Relaxed structures: LiCdO2

Films of LiCdO2 with (11-20) faces were cut to different thicknesses. Each has the bulk's composition, and bare surfaces. Indices refer to the conventional cell of the ordered crystal (R-3m). On the cubic axes of the simpler crystal in which Li and Cd aren't told apart, (11-20) is of the type {110}. The in-plane lattice was held at the bulk's, and all atoms relaxed.

LiCdO2 (R-3m), relaxed in PBEsol (VASP):
{"group": "R-3m", "cell": {"a": 3.198, "c": 14.672}, "sites": [["Cd", "3b", 0, 0, 0.5], ["Li", "3a", 0, 0, 0], ["O", "6c", 0, 0, 0.2552]]}

The (11-20) surface of LiCdO2 (R-3m), 4.8 Å film, relaxed in PBEsol (VASP):
12
Lattice="5.2269 -0.0009 0 -1.9563 5.1829 0 0 0 16.1891" pbc="T T F"
Cd 2.613 0 6.505
O 0.858 1.24 6.635
O 2.413 3.942 6.635
Li -0.978 2.591 6.829
Li 0 0 8.095
O 3.454 1.427 8.095
Cd 1.635 2.591 8.095
O -0.184 3.756 8.095
Li -0.978 2.591 9.36
O 0.858 1.24 9.554
O 2.413 3.942 9.554
Cd 2.613 0 9.684

The (11-20) surface of LiCdO2 (R-3m), 6.4 Å film, relaxed in PBEsol (VASP):
16
Lattice="5.2269 -0.0009 0 -1.9563 5.1829 0 0 0 17.7836" pbc="T T F"
Cd 2.613 0 6.473
O 0.784 1.113 6.598
O 2.487 4.069 6.598
Li -0.978 2.591 6.871
Cd 1.635 2.591 8.03
Li 0 0 8.081
O 3.408 1.419 8.107
O -0.137 3.763 8.107
O 0.841 1.172 9.676
Li -0.978 2.591 9.703
O 2.43 4.01 9.676
Cd 2.613 0 9.753
Li 0 0 10.913
O 3.465 1.477 11.186
O -0.195 3.705 11.186
Cd 1.635 2.591 11.31

The (11-20) surface of LiCdO2 (R-3m), 8.0 Å film, relaxed in PBEsol (VASP):
20
Lattice="5.2269 -0.0009 0 -1.9563 5.1829 0 0 0 19.3782" pbc="T T F"
Cd 2.613 0 6.475
O 0.814 1.157 6.625
O 2.457 4.026 6.625
Li -0.978 2.591 6.873
Li 0 0 8.051
O 3.433 1.41 8.087
Cd 1.635 2.591 8.051
O -0.163 3.772 8.087
Cd 2.613 0 9.689
O 0.756 1.323 9.689
Li -0.978 2.591 9.689
O 2.515 3.859 9.689
Li 0 0 11.327
O 3.433 1.41 11.291
Cd 1.635 2.591 11.327
O -0.163 3.772 11.291
Li -0.978 2.591 12.505
O 0.814 1.157 12.753
O 2.457 4.026 12.753
Cd 2.613 0 12.903

The (11-20) surface of LiCdO2 (R-3m), 9.6 Å film, relaxed in PBEsol (VASP):
24
Lattice="5.2269 -0.0009 0 -1.9563 5.1829 0 0 0 20.9727" pbc="T T F"
Cd 2.613 0 6.466
O 0.814 1.157 6.606
O 2.456 4.025 6.606
Li -0.978 2.591 6.874
Cd 1.635 2.591 8.032
Li 0 0 8.081
O 3.413 1.423 8.107
O -0.142 3.759 8.107
O 0.735 1.3 9.616
Li -0.978 2.591 9.636
O 2.535 3.882 9.616
Cd 2.613 0 9.702
Li 0 0 11.336
Cd 1.635 2.591 11.271
O 3.513 1.29 11.356
O -0.243 3.892 11.356
Cd 2.613 0 12.941
O 0.836 1.168 12.866
Li -0.978 2.591 12.892
O 2.435 4.014 12.866
Li 0 0 14.099
O 3.434 1.434 14.366
O -0.164 3.748 14.366
Cd 1.635 2.591 14.506
